Relaxed structures: La4IrSeS2

In La4IrSeS2, every La atom was replaced by Ce or Nd. Each began in the structure of La4IrSeS2, and the atoms and the lattice relaxed within its symmetry.

La4IrSeS2 (P2/m), relaxed in PBEsol (VASP):
{"group": "P2/m", "cell": {"a": 7.227, "b": 4.128, "c": 7.313, "beta": 109.24}, "sites": [["Ir", "1a", 0, 0, 0], ["La", "2m", 0.2564, 0, 0.7597], ["La", "2n", 0.2434, 0.5, 0.2367], ["S", "1e", 0.5, 0.5, 0], ["S", "1g", 0.5, 0, 0.5], ["Se", "1f", 0, 0.5, 0.5]]}

Ce4IrSeS2 (P2/m), held on the lattice of La4IrSeS2, spin-polarized, relaxed in PBEsol (VASP):
{"group": "P2/m", "cell": {"a": 7.227, "b": 4.128, "c": 7.313, "beta": 109.24}, "sites": [["Ce", "2m", 0.2559, 0, 0.7631], ["Ce", "2n", 0.2404, 0.5, 0.2322], ["Ir", "1a", 0, 0, 0], ["S", "1e", 0.5, 0.5, 0], ["S", "1g", 0.5, 0, 0.5], ["Se", "1f", 0, 0.5, 0.5]]}
